Relaxed structures: Nb4InB2P

In Nb4InB2P, every Nb atom was replaced by Mo or Hf. Each began in the structure of Nb4InB2P, and the atoms and the lattice relaxed within its symmetry.

Nb4InB2P (P-6m2), relaxed in BEEF-vdW (VASP):
{"group": "P-6m2", "cell": {"a": 3.305, "c": 13.114}, "sites": [["B", "2h", "1/3", "2/3", 0.2728], ["In", "1e", "2/3", "1/3", 0], ["Nb", "2g", 0, 0, 0.1824], ["Nb", "2i", "2/3", "1/3", 0.371], ["P", "1b", 0, 0, 0.5]]}

Nb4InB2P (P-6m2), relaxed in optB88-vdW (VASP):
{"group": "P-6m2", "cell": {"a": 3.322, "c": 13.074}, "sites": [["B", "2h", "1/3", "2/3", 0.2711], ["In", "1e", "2/3", "1/3", 0], ["Nb", "2g", 0, 0, 0.1802], ["Nb", "2i", "2/3", "1/3", 0.3699], ["P", "1b", 0, 0, 0.5]]}

Nb4InB2P (P-6m2), relaxed in r2SCAN+D3(BJ)+SOC (our DFT code):
{"group": "P-6m2", "cell": {"a": 3.286, "c": 12.977}, "sites": [["B", "2h", "1/3", "2/3", 0.2716], ["In", "1e", "2/3", "1/3", 0], ["Nb", "2g", 0, 0, 0.1806], ["Nb", "2i", "2/3", "1/3", 0.3703], ["P", "1b", 0, 0, 0.5]]}

Nb4InB2P (P-6m2), relaxed in HSE06 (our DFT code):
{"group": "P-6m2", "cell": {"a": 3.283, "c": 13.0}, "sites": [["B", "2h", "1/3", "2/3", 0.2723], ["In", "1e", "2/3", "1/3", 0], ["Nb", "2g", 0, 0, 0.1819], ["Nb", "2i", "2/3", "1/3", 0.3708], ["P", "1b", 0, 0, 0.5]]}

Nb4InB2P (P-6m2), relaxed in LDA (SIESTA):
{"group": "P-6m2", "cell": {"a": 3.26, "c": 12.864}, "sites": [["B", "2h", "1/3", "2/3", 0.2711], ["In", "1e", "2/3", "1/3", 0], ["Nb", "2g", 0, 0, 0.1796], ["Nb", "2i", "2/3", "1/3", 0.3699], ["P", "1b", 0, 0, 0.5]]}

Mo4InB2P (P-6m2), relaxed in PBEsol (our DFT code):
{"group": "P-6m2", "cell": {"a": 3.159, "c": 12.639}, "sites": [["B", "2h", "1/3", "2/3", 0.2707], ["In", "1e", "2/3", "1/3", 0], ["Mo", "2g", 0, 0, 0.1832], ["Mo", "2i", "2/3", "1/3", 0.3702], ["P", "1b", 0, 0, 0.5]]}

Mo4InB2P (P-6m2), relaxed in BEEF-vdW (VASP):
{"group": "P-6m2", "cell": {"a": 3.197, "c": 12.783}, "sites": [["B", "2h", "1/3", "2/3", 0.2717], ["In", "1e", "2/3", "1/3", 0], ["Mo", "2g", 0, 0, 0.1853], ["Mo", "2i", "2/3", "1/3", 0.3712], ["P", "1b", 0, 0, 0.5]]}

Mo4InB2P (P-6m2), relaxed in optB88-vdW (VASP):
{"group": "P-6m2", "cell": {"a": 3.206, "c": 12.707}, "sites": [["B", "2h", "1/3", "2/3", 0.2702], ["In", "1e", "2/3", "1/3", 0], ["Mo", "2g", 0, 0, 0.1838], ["Mo", "2i", "2/3", "1/3", 0.3698], ["P", "1b", 0, 0, 0.5]]}

Mo4InB2P (P-6m2), relaxed in r2SCAN+D3(BJ)+SOC (our DFT code):
{"group": "P-6m2", "cell": {"a": 3.172, "c": 12.616}, "sites": [["B", "2h", "1/3", "2/3", 0.2705], ["In", "1e", "2/3", "1/3", 0], ["Mo", "2g", 0, 0, 0.1837], ["Mo", "2i", "2/3", "1/3", 0.3709], ["P", "1b", 0, 0, 0.5]]}

Mo4InB2P (P-6m2), relaxed in HSE06 (our DFT code):
{"group": "P-6m2", "cell": {"a": 3.166, "c": 12.621}, "sites": [["B", "2h", "1/3", "2/3", 0.2708], ["In", "1e", "2/3", "1/3", 0], ["Mo", "2g", 0, 0, 0.1852], ["Mo", "2i", "2/3", "1/3", 0.3717], ["P", "1b", 0, 0, 0.5]]}

Hf4InB2P (P-6m2), relaxed in PBEsol (our DFT code):
{"group": "P-6m2", "cell": {"a": 3.407, "c": 13.608}, "sites": [["B", "2h", "1/3", "2/3", 0.2732], ["Hf", "2g", 0, 0, 0.1799], ["Hf", "2i", "2/3", "1/3", 0.3712], ["In", "1e", "2/3", "1/3", 0], ["P", "1b", 0, 0, 0.5]]}

Hf4InB2P (P-6m2), relaxed in BEEF-vdW (VASP):
{"group": "P-6m2", "cell": {"a": 3.453, "c": 13.74}, "sites": [["B", "2h", "1/3", "2/3", 0.2743], ["Hf", "2g", 0, 0, 0.1827], ["Hf", "2i", "2/3", "1/3", 0.3723], ["In", "1e", "2/3", "1/3", 0], ["P", "1b", 0, 0, 0.5]]}

Hf4InB2P (P-6m2), relaxed in optB88-vdW (VASP):
{"group": "P-6m2", "cell": {"a": 3.456, "c": 13.661}, "sites": [["B", "2h", "1/3", "2/3", 0.2729], ["Hf", "2g", 0, 0, 0.1809], ["Hf", "2i", "2/3", "1/3", 0.3713], ["In", "1e", "2/3", "1/3", 0], ["P", "1b", 0, 0, 0.5]]}

Hf4InB2P (P-6m2), relaxed in r2SCAN+D3(BJ)+SOC (our DFT code):
{"group": "P-6m2", "cell": {"a": 3.432, "c": 13.566}, "sites": [["B", "2h", "1/3", "2/3", 0.2733], ["Hf", "2g", 0, 0, 0.1807], ["Hf", "2i", "2/3", "1/3", 0.3719], ["In", "1e", "2/3", "1/3", 0], ["P", "1b", 0, 0, 0.5]]}

Hf4InB2P (P-6m2), relaxed in HSE06 (our DFT code):
{"group": "P-6m2", "cell": {"a": 3.46, "c": 13.658}, "sites": [["B", "2h", "1/3", "2/3", 0.2741], ["Hf", "2g", 0, 0, 0.1827], ["Hf", "2i", "2/3", "1/3", 0.3728], ["In", "1e", "2/3", "1/3", 0], ["P", "1b", 0, 0, 0.5]]}

Hf4InB2P (P-6m2), relaxed in LDA (SIESTA):
{"group": "P-6m2", "cell": {"a": 3.374, "c": 13.477}, "sites": [["B", "2h", "1/3", "2/3", 0.2724], ["Hf", "2g", 0, 0, 0.1788], ["Hf", "2i", "2/3", "1/3", 0.3704], ["In", "1e", "2/3", "1/3", 0], ["P", "1b", 0, 0, 0.5]]}

Hf4InB2P (P-6m2), held on the lattice of Nb4InB2P, relaxed in r2SCAN (our DFT code):
{"group": "P-6m2", "cell": {"a": 3.303, "c": 13.035}, "sites": [["B", "2h", "1/3", "2/3", 0.2699], ["Hf", "2g", 0, 0, 0.1733], ["Hf", "2i", "2/3", "1/3", 0.3695], ["In", "1e", "2/3", "1/3", 0], ["P", "1b", 0, 0, 0.5]]}

Hf4InB2P (P-6m2), held on the lattice of Nb4InB2P, relaxed in PBEsol (our DFT code):
{"group": "P-6m2", "cell": {"a": 3.274, "c": 12.958}, "sites": [["B", "2h", "1/3", "2/3", 0.2695], ["Hf", "2g", 0, 0, 0.1722], ["Hf", "2i", "2/3", "1/3", 0.3691], ["In", "1e", "2/3", "1/3", 0], ["P", "1b", 0, 0, 0.5]]}

Hf4InB2P (P-6m2), held on the lattice of Nb4InB2P, relaxed in BEEF-vdW (VASP):
{"group": "P-6m2", "cell": {"a": 3.305, "c": 13.113}, "sites": [["B", "2h", "1/3", "2/3", 0.2702], ["Hf", "2g", 0, 0, 0.174], ["Hf", "2i", "2/3", "1/3", 0.3697], ["In", "1e", "2/3", "1/3", 0], ["P", "1b", 0, 0, 0.5]]}

Hf4InB2P (P-6m2), held on the lattice of Nb4InB2P, relaxed in optB88-vdW (VASP):
{"group": "P-6m2", "cell": {"a": 3.322, "c": 13.074}, "sites": [["B", "2h", "1/3", "2/3", 0.2693], ["Hf", "2g", 0, 0, 0.1729], ["Hf", "2i", "2/3", "1/3", 0.369], ["In", "1e", "2/3", "1/3", 0], ["P", "1b", 0, 0, 0.5]]}

Hf4InB2P (P-6m2), held on the lattice of Nb4InB2P, relaxed in r2SCAN+D3(BJ)+SOC (our DFT code):
{"group": "P-6m2", "cell": {"a": 3.286, "c": 12.979}, "sites": [["B", "2h", "1/3", "2/3", 0.2698], ["Hf", "2g", 0, 0, 0.1729], ["Hf", "2i", "2/3", "1/3", 0.3695], ["In", "1e", "2/3", "1/3", 0], ["P", "1b", 0, 0, 0.5]]}

Hf4InB2P (P-6m2), held on the lattice of Nb4InB2P, relaxed in HSE06 (our DFT code):
{"group": "P-6m2", "cell": {"a": 3.282, "c": 13.003}, "sites": [["B", "2h", "1/3", "2/3", 0.2699], ["Hf", "2g", 0, 0, 0.1733], ["Hf", "2i", "2/3", "1/3", 0.3698], ["In", "1e", "2/3", "1/3", 0], ["P", "1b", 0, 0, 0.5]]}
